Relaxed structures: KInCl3

The amount of Br in KInCl3 was varied, by putting it in place of one Cl atom (site 2 of 2) in cells of 20 and 10 atoms. In each cell the atoms and the lattice relaxed.

KInCl3 (R3), relaxed in r2SCAN+SOC (our DFT code):
{"group": "R3", "cell": {"a": 7.568, "c": 19.179}, "sites": [["Cl", "9b", 0.0325, 0.6171, 0.4412], ["Cl", "9b", 0.0848, 0.3801, 0.2882], ["In", "3a", 0, 0, 0.212], ["In", "3a", 0, 0, 0.7028], ["K", "3a", 0, 0, 0.4891], ["K", "3a", 0, 0, 0]]}

KInCl3 (R3), relaxed in PBE0 (our DFT code):
{"group": "R3", "cell": {"a": 7.585, "c": 19.625}, "sites": [["Cl", "9b", 0.0345, 0.2834, 0.3778], ["Cl", "9b", 0.0804, 0.712, 0.8947], ["In", "3a", 0, 0, 0.2978], ["In", "3a", 0, 0, 0.7861], ["K", "3a", 0, 0, 0.5085], ["K", "3a", 0, 0, 0.9976]]}

KInCl3 (R3), relaxed in LDA (CP2K):
{"group": "R3", "cell": {"a": 7.406, "c": 18.276}, "sites": [["Cl", "9b", 0.0367, 0.2884, 0.3805], ["Cl", "9b", 0.0802, 0.7216, 0.8884], ["In", "3a", 0, 0, 0.2959], ["In", "3a", 0, 0, 0.7886], ["K", "3a", 0, 0, 0.003], ["K", "3a", 0, 0, 0.5137]]}

Br substituting for Cl (site 2 of 2) in KInCl3 (R3), 8.33% Br, relaxed in HSE06 (our DFT code):
20
Lattice="-7.6241 -0.0132 0.0409 3.8006 -6.5819 -0.0108 -0.061 4.3737 13.1571" pbc="T T T"
Cl -5.009 -3.843 0.933
Cl -1.795 -2.399 0.901
Cl -4.658 -0.346 0.948
In 0.009 -4.38 2.322
K -3.79 -2.214 3.502
Cl -2.045 0.315 4.412
Cl -2.474 -4.961 4.498
Cl 0.819 -1.986 4.513
In 0.016 0.002 5.831
K -3.78 2.074 6.48
Br -1.365 -1.707 7.448
Cl -0.807 1.876 7.397
Cl -5.639 -0.247 7.506
In -3.975 -2.243 9.029
K -0.082 0.032 10.055
Cl 1.173 -2.701 11.138
Cl -3.097 0.241 11.124
Cl -6.006 2.467 11.168
In -3.895 2.186 12.512
K -3.894 -2.208 13.15

Br substituting for Cl (site 2 of 2) in KInCl3 (R3), 8.33% Br, relaxed in PBEsol (our DFT code):
20
Lattice="-7.5285 -0.0131 0.0416 3.7529 -6.4834 -0.0056 -0.0637 4.2965 12.7445" pbc="T T T"
K -0.009 0.007 0.055
Cl -5.012 -3.777 0.919
Cl -1.759 -2.426 0.887
Cl -4.561 -0.299 0.936
In 0.007 -4.312 2.329
K -3.735 -2.184 3.44
Cl -2.024 0.379 4.189
Cl -2.37 -4.91 4.302
Cl 0.774 -2.01 4.306
In 0.017 -0.002 5.631
K -3.726 2.033 6.357
Br -1.427 -1.667 7.201
Cl -0.758 1.894 7.181
Cl -5.559 -0.302 7.305
In -3.926 -2.213 8.832
K -0.088 0.022 9.772
Cl 1.218 -2.694 10.723
Cl -3.113 0.171 10.709
Cl -5.951 2.49 10.748
In -3.854 2.139 12.103

Br substituting for Cl (site 2 of 2) in KInCl3 (R3), 8.33% Br, relaxed in r2SCAN (our DFT code):
20
Lattice="-7.6148 -0.0136 0.043 3.7956 -6.5552 -0.0073 -0.0662 4.3466 12.825" pbc="T T T"
K 3.787 -6.546 0.013
Cl -5.016 -3.834 0.937
Cl -1.787 -2.406 0.895
Cl -4.651 -0.337 0.963
In 0.012 -4.361 2.298
K -3.768 -2.216 3.487
Cl -2.023 0.351 4.213
Cl -2.421 -4.972 4.334
Cl 0.809 -2.011 4.355
In 0.018 -0.005 5.663
K -3.771 2.052 6.363
Br -1.427 -1.694 7.238
Cl -0.783 1.9 7.201
Cl -5.637 -0.277 7.349
In -3.983 -2.237 8.867
K -0.101 0.032 9.828
Cl 1.171 -2.695 10.821
Cl -3.121 0.219 10.792
Cl -6.011 2.472 10.847
In -3.902 2.169 12.199

Br substituting for Cl (site 2 of 2) in KInCl3 (R3), 8.33% Br, relaxed in r2SCAN+SOC (our DFT code):
20
Lattice="-7.6147 -0.013 0.0428 3.796 -6.5545 -0.0075 -0.0662 4.3463 12.8248" pbc="T T T"
K 3.788 -6.545 0.01
Cl -5.015 -3.834 0.936
Cl -1.787 -2.404 0.897
Cl -4.653 -0.339 0.966
In 0.013 -4.361 2.295
K -3.769 -2.218 3.489
Cl -2.024 0.351 4.214
Cl -2.42 -4.974 4.332
Cl 0.806 -2.013 4.355
In 0.017 -0.006 5.662
K -3.771 2.051 6.364
Br -1.429 -1.693 7.238
Cl -0.781 1.902 7.198
Cl -5.638 -0.278 7.347
In -3.983 -2.235 8.867
K -0.099 0.035 9.826
Cl 1.171 -2.69 10.824
Cl -3.119 0.222 10.791
Cl -6.009 2.474 10.846
In -3.901 2.17 12.199

Br substituting for Cl (site 2 of 2) in KInCl3 (R3), 8.33% Br, relaxed in PBE0 (our DFT code):
20
Lattice="-7.6215 -0.0126 0.0408 3.7998 -6.5802 -0.0108 -0.0614 4.3725 13.1411" pbc="T T T"
Cl -5.007 -3.842 0.93
Cl -1.795 -2.398 0.902
Cl -4.657 -0.348 0.948
In 0.008 -4.379 2.321
K -3.79 -2.214 3.498
Cl -2.045 0.314 4.405
Cl -2.473 -4.961 4.49
Cl 0.817 -1.986 4.506
In 0.016 0.001 5.823
K -3.779 2.074 6.472
Br -1.362 -1.706 7.44
Cl -0.807 1.875 7.388
Cl -5.638 -0.245 7.496
In -3.974 -2.241 9.022
K -0.079 0.033 10.043
Cl 1.174 -2.7 11.125
Cl -3.095 0.243 11.109
Cl -6.002 2.469 11.151
In -3.893 2.186 12.496
K -3.892 -2.207 13.137

Br substituting for Cl (site 2 of 2) in KInCl3 (R3), 8.33% Br, relaxed in LDA (CP2K):
20
Lattice="-7.461 -0.0026 0.0527 3.7282 -6.4205 -0.0052 -0.0913 4.2388 12.1629" pbc="T T T"
K -0.005 0.011 0.098
Cl -1.731 -2.336 0.9
Cl -4.893 -3.771 0.959
Cl -4.586 -0.335 1.002
In 0.019 -4.259 2.175
K -3.661 -2.179 3.417
Cl -1.995 0.378 3.881
Cl -2.3 -4.874 4.034
Cl 0.808 -2.035 4.071
In 0.017 -0.017 5.325
K -3.702 1.996 6.092
Br -1.457 -1.687 6.845
Cl -0.782 1.876 6.84
Cl -5.533 -0.258 7.04
In -3.93 -2.192 8.456
K -0.141 0.025 9.352
Cl 1.155 -2.618 10.216
Cl -3.099 0.173 10.169
Cl -5.957 2.45 10.242
In -3.856 2.119 11.567

Br substituting for Cl (site 2 of 2) in KInCl3 (R3), 16.7% Br, relaxed in HSE06 (our DFT code):
10
Lattice="-7.6511 -0.0274 0.0833 3.8018 -6.6014 -0.0231 3.7635 2.2008 6.5727" pbc="T T T"
Br 2.503 -3.893 0.87
Cl -1.812 -2.413 0.933
Cl -4.632 -0.337 0.912
In -0.126 -4.432 2.412
K 3.797 -2.161 3.477
Cl 5.062 -4.93 4.514
Cl -2.119 0.306 4.505
Cl 0.774 -1.965 4.56
In -0.037 0.007 5.897
K -3.839 2.084 6.548

Br substituting for Cl (site 2 of 2) in KInCl3 (R3), 16.7% Br, relaxed in PBEsol (our DFT code):
10
Lattice="-7.5623 -0.0279 0.0859 3.757 -6.4918 -0.0107 3.7155 2.1507 6.3566" pbc="T T T"
Br 2.389 -3.812 0.83
Cl -1.785 -2.432 0.938
Cl -4.539 -0.282 0.906
In -0.126 -4.353 2.432
K 3.754 -2.134 3.406
Cl 5.07 -4.881 4.315
Cl 0.725 -2.002 4.348
Cl -2.103 0.366 4.274
In -0.044 -0.008 5.69
K -3.791 2.023 6.428

Br substituting for Cl (site 2 of 2) in KInCl3 (R3), 16.7% Br, relaxed in r2SCAN (our DFT code):
10
Lattice="-7.6413 -0.0303 0.0916 3.7944 -6.5635 -0.0158 3.7507 2.1783 6.4104" pbc="T T T"
Br 2.448 -3.868 0.84
Cl -1.812 -2.42 0.946
Cl -4.612 -0.309 0.91
In -0.135 -4.404 2.419
K 3.792 -2.156 3.438
Cl -2.112 0.329 4.33
Cl 5.075 -4.924 4.368
Cl 0.759 -1.989 4.412
In -0.047 -0.005 5.75
K -3.837 2.048 6.442

Br substituting for Cl (site 2 of 2) in KInCl3 (R3), 16.7% Br, relaxed in r2SCAN+SOC (our DFT code):
10
Lattice="-7.6412 -0.0301 0.0912 3.7944 -6.5627 -0.016 3.7509 2.1783 6.4109" pbc="T T T"
Br 2.447 -3.868 0.84
Cl -1.812 -2.42 0.946
Cl -4.612 -0.309 0.909
In -0.134 -4.403 2.418
K 3.792 -2.155 3.438
Cl -2.111 0.329 4.33
Cl 5.075 -4.923 4.369
Cl 0.76 -1.989 4.413
In -0.047 -0.005 5.75
K -3.836 2.048 6.441

Br substituting for Cl (site 2 of 2) in KInCl3 (R3), 16.7% Br, relaxed in PBE0 (our DFT code):
10
Lattice="-7.6481 -0.0271 0.084 3.8005 -6.5986 -0.0228 3.7613 2.199 6.5634" pbc="T T T"
Br 2.502 -3.891 0.868
Cl -1.812 -2.412 0.932
Cl -4.629 -0.337 0.911
In -0.127 -4.43 2.415
K 3.796 -2.16 3.474
Cl 5.061 -4.93 4.506
Cl -2.118 0.307 4.496
Cl 0.772 -1.965 4.551
In -0.038 0.006 5.888
K -3.838 2.081 6.543

Br substituting for Cl (site 2 of 2) in KInCl3 (R3), 16.7% Br, relaxed in LDA (CP2K):
10
Lattice="-7.4873 -0.0129 0.1106 3.7324 -6.4188 -0.0156 3.6504 2.1086 6.0876" pbc="T T T"
K 0.062 -0.107 0.003
Br 2.375 -3.814 0.794
Cl -4.53 -0.283 0.923
Cl -1.768 -2.341 0.973
In -0.139 -4.291 2.335
K 3.711 -2.127 3.317
Cl -2.109 0.36 4.038
Cl 5.02 -4.816 4.086
Cl 0.745 -2.003 4.146
In -0.066 -0.015 5.446
